Relaxed structures: CaO

Biaxial strain was applied to CaO in the (0001) plane. Positive strain is tensile. The atoms and the rest of the lattice relaxed, so that the only stress is the imposed one.

CaO (P63/mmc), relaxed in r2SCAN+D4 (our DFT code):
{"group": "P6_3/mmc", "cell": {"a": 3.299, "c": 5.791}, "sites": [["Ca", "2c", "1/3", "2/3", 0.25], ["O", "2a", 0, 0, 0]]}

CaO (P63/mmc), -0.75% biaxial strain in the (0001) plane, relaxed in r2SCAN (our DFT code):
{"group": "P6_3/mmc", "cell": {"a": 3.282, "c": 5.812}, "sites": [["Ca", "2c", "1/3", "2/3", 0.25], ["O", "2a", 0, 0, 0]]}

CaO (P63/mmc), -0.75% biaxial strain in the (0001) plane, relaxed in PBEsol (our DFT code):
{"group": "P6_3/mmc", "cell": {"a": 3.264, "c": 5.774}, "sites": [["Ca", "2c", "1/3", "2/3", 0.25], ["O", "2a", 0, 0, 0]]}

CaO (P63/mmc), -0.75% biaxial strain in the (0001) plane, relaxed in r2SCAN+D4 (our DFT code):
{"group": "P6_3/mmc", "cell": {"a": 3.274, "c": 5.8}, "sites": [["Ca", "2c", "1/3", "2/3", 0.25], ["O", "2a", 0, 0, 0]]}

CaO (P63/mmc), -0.75% biaxial strain in the (0001) plane, relaxed in LDA (SIESTA):
{"group": "P6_3/mmc", "cell": {"a": 3.226, "c": 5.706}, "sites": [["Ca", "2c", "1/3", "2/3", 0.25], ["O", "2a", 0, 0, 0]]}

CaO (P63/mmc), +0.75% biaxial strain in the (0001) plane, relaxed in r2SCAN (our DFT code):
{"group": "P6_3/mmc", "cell": {"a": 3.332, "c": 5.795}, "sites": [["Ca", "2c", "1/3", "2/3", 0.25], ["O", "2a", 0, 0, 0]]}

CaO (P63/mmc), +0.75% biaxial strain in the (0001) plane, relaxed in PBEsol (our DFT code):
{"group": "P6_3/mmc", "cell": {"a": 3.313, "c": 5.756}, "sites": [["Ca", "2c", "1/3", "2/3", 0.25], ["O", "2a", 0, 0, 0]]}

CaO (P63/mmc), +0.75% biaxial strain in the (0001) plane, relaxed in r2SCAN+D4 (our DFT code):
{"group": "P6_3/mmc", "cell": {"a": 3.324, "c": 5.783}, "sites": [["Ca", "2c", "1/3", "2/3", 0.25], ["O", "2a", 0, 0, 0]]}

CaO (P63/mmc), +0.75% biaxial strain in the (0001) plane, relaxed in LDA (SIESTA):
{"group": "P6_3/mmc", "cell": {"a": 3.275, "c": 5.684}, "sites": [["Ca", "2c", "1/3", "2/3", 0.25], ["O", "2a", 0, 0, 0]]}

CaO (P63/mmc), +1.5% biaxial strain in the (0001) plane, relaxed in r2SCAN (our DFT code):
{"group": "P6_3/mmc", "cell": {"a": 3.357, "c": 5.788}, "sites": [["Ca", "2c", "1/3", "2/3", 0.25], ["O", "2a", 0, 0, 0]]}

CaO (P63/mmc), +1.5% biaxial strain in the (0001) plane, relaxed in PBEsol (our DFT code):
{"group": "P6_3/mmc", "cell": {"a": 3.338, "c": 5.749}, "sites": [["Ca", "2c", "1/3", "2/3", 0.25], ["O", "2a", 0, 0, 0]]}

CaO (P63/mmc), +1.5% biaxial strain in the (0001) plane, relaxed in LDA (Quantum ESPRESSO):
{"group": "P6_3/mmc", "cell": {"a": 3.295, "c": 5.678}, "sites": [["Ca", "2c", "1/3", "2/3", 0.25], ["O", "2a", 0, 0, 0]]}

CaO (P63/mmc), +1.5% biaxial strain in the (0001) plane, relaxed in r2SCAN+D4 (our DFT code):
{"group": "P6_3/mmc", "cell": {"a": 3.348, "c": 5.776}, "sites": [["Ca", "2c", "1/3", "2/3", 0.25], ["O", "2a", 0, 0, 0]]}

CaO (P63/mmc), +1.5% biaxial strain in the (0001) plane, other dimensions held, relaxed in r2SCAN (our DFT code):
{"group": "P6_3/mmc", "cell": {"a": 3.357, "c": 5.803}, "sites": [["Ca", "2c", "1/3", "2/3", 0.25], ["O", "2a", 0, 0, 0]]}

CaO (P63/mmc), +1.5% biaxial strain in the (0001) plane, other dimensions held, relaxed in PBEsol (our DFT code):
{"group": "P6_3/mmc", "cell": {"a": 3.338, "c": 5.765}, "sites": [["Ca", "2c", "1/3", "2/3", 0.25], ["O", "2a", 0, 0, 0]]}

CaO (P63/mmc), +1.5% biaxial strain in the (0001) plane, other dimensions held, relaxed in r2SCAN+D4 (our DFT code):
{"group": "P6_3/mmc", "cell": {"a": 3.348, "c": 5.791}, "sites": [["Ca", "2c", "1/3", "2/3", 0.25], ["O", "2a", 0, 0, 0]]}

CaO (P63/mmc), +1.5% biaxial strain in the (0001) plane, other dimensions held, relaxed in LDA (SIESTA):
{"group": "P6_3/mmc", "cell": {"a": 3.299, "c": 5.695}, "sites": [["Ca", "2c", "1/3", "2/3", 0.25], ["O", "2a", 0, 0, 0]]}
